Relaxed structures: HgSe

In HgSe, one Hg atom in 16 was replaced by Cr or W. All runs used one cell of 32 atoms, in which the atoms and the lattice relaxed.

Cr substituting for Hg in HgSe (F-43m), 1 in 16, spin-polarized, relaxed in r2SCAN:
{"group": "I-43m", "cell": {"a": 12.319}, "sites": [["Cr", "2a", 0, 0, 0], ["Hg", "6b", 0, 0, 0.5], ["Hg", "24g", 0.0017, 0.2484, 0.2484], ["Se", "8c", 0.1172, 0.1172, 0.1172], ["Se", "24g", 0.1253, 0.3744, 0.3744]]}

Cr substituting for Hg in HgSe (F-43m), 1 in 16, spin-polarized, relaxed in PBEsol:
{"group": "I-43m", "cell": {"a": 12.211}, "sites": [["Cr", "2a", 0, 0, 0], ["Hg", "6b", 0, 0, 0.5], ["Hg", "24g", 0.0015, 0.2479, 0.2479], ["Se", "8c", 0.1156, 0.1156, 0.1156], ["Se", "24g", 0.1251, 0.3742, 0.3742]]}

Cr substituting for Hg in HgSe (F-43m), 1 in 16, spin-polarized, relaxed in r2SCAN+rVV10:
{"group": "I-43m", "cell": {"a": 12.24}, "sites": [["Cr", "2a", 0, 0, 0], ["Hg", "6b", 0, 0, 0.5], ["Hg", "24g", 0.0023, 0.2485, 0.2485], ["Se", "8c", 0.1171, 0.1171, 0.1171], ["Se", "24g", 0.1255, 0.1255, 0.6256]]}

W substituting for Hg in HgSe (F-43m), 1 in 16, spin-polarized, relaxed in r2SCAN:
{"group": "I-43m", "cell": {"a": 12.398}, "sites": [["Hg", "6b", 0, 0, 0.5], ["Hg", "24g", 0.0024, 0.2511, 0.7489], ["Se", "8c", 0.1123, 0.1123, 0.1123], ["Se", "24g", 0.1246, 0.3744, 0.3744], ["W", "2a", 0, 0, 0]]}

W substituting for Hg in HgSe (F-43m), 1 in 16, spin-polarized, relaxed in PBEsol:
{"group": "I-43m", "cell": {"a": 12.271}, "sites": [["Hg", "6b", 0, 0, 0.5], ["Hg", "24g", 0.0016, 0.25, 0.75], ["Se", "8c", 0.1125, 0.1125, 0.1125], ["Se", "24g", 0.1243, 0.3743, 0.3743], ["W", "2a", 0, 0, 0]]}

W substituting for Hg in HgSe (F-43m), 1 in 16, spin-polarized, relaxed in r2SCAN+rVV10:
{"group": "I-43m", "cell": {"a": 12.309}, "sites": [["Hg", "6b", 0, 0, 0.5], ["Hg", "24g", 0.0008, 0.251, 0.749], ["Se", "8c", 0.1128, 0.1128, 0.1128], ["Se", "24g", 0.1253, 0.3746, 0.3746], ["W", "2a", 0, 0, 0]]}
